Crystal record: Sc4GaAl3N8 (Pm)

The starting structure is that of ScN (Fm-3m), with 3/8 of the Sc replaced by Al and 1/8 of the Sc replaced by Ga in one ordered arrangement.

PBEsol: plane-wave DFT (VASP), gave the structure
mBJ: DFT with a model potential (VASP), at the PBEsol geometry
PET-OMAD-S: machine-learned potential, relaxed for itself

Computing times, on virtual CPUs of a shared server
Method | k-points | One run
PBEsol (VASP) | 5×9×3 | 3.2 min on 2 CPUs
mBJ (VASP) | 5×9×3 | 9.2 min on 2 CPUs
PET-OMAD-S | n/a | under 1 s on 1 CPU
One run is the wall time to compute the 16-atom cell from scratch, at fixed geometry with those k-points, plus any analysis of its bands, orbitals and charges, which differs between methods.

The crystal is monoclinic (Pm). Its primitive cell in fractional coordinates:
a, b, c = 6.066, 3.052, 9.144 Å; α, β, γ = 90°, 109.07°, 90°
N 0.3681 0 0.7385
N 0.4945 0.5 0.5102
N 0.6322 0 0.2507
N 0.739 0.5 0.9807
N 0.8784 0 0.7479
N 0.0231 0.5 0.5097
N 0.1181 0 0.2615
N 0.2445 0.5 0.9916
Al 0.1261 0.5 0.7475
Al 0.2547 0 0.5088
Al 0.6192 0.5 0.7449
Sc 0.992 0 0.9944
Sc 0.373 0.5 0.2548
Sc 0.4967 0 0.9911
Sc 0.7599 0 0.5064
Ga 0.8805 0.5 0.2611

Sc has 6 N at 2.09 to 2.31 Å; Al has 6 N at 1.99 to 2.18 Å; Ga has 6 N at 2.10 to 2.42 Å.

Property | Method and value
Band gap (eV) | PBEsol gives 0.58, mBJ gives 1.65
Formation energy (eV/atom) | PBEsol gives −1.498, PET-OMAD-S gives −1.501
Volume per atom (Å³) | PBEsol gives 10.00, PET-OMAD-S gives 9.96
Bulk modulus (GPa) | PET-OMAD-S gives 214
Harmonic-mean hole mass (m_e) | PBEsol gives 0.33, mBJ gives 0.45

In PBEsol the gap is direct; the valence edge is mainly N p; the conduction edge is mainly Sc d.

At 0 K, PET-OMAD-S finds no imaginary vibration in a supercell of 32 atoms.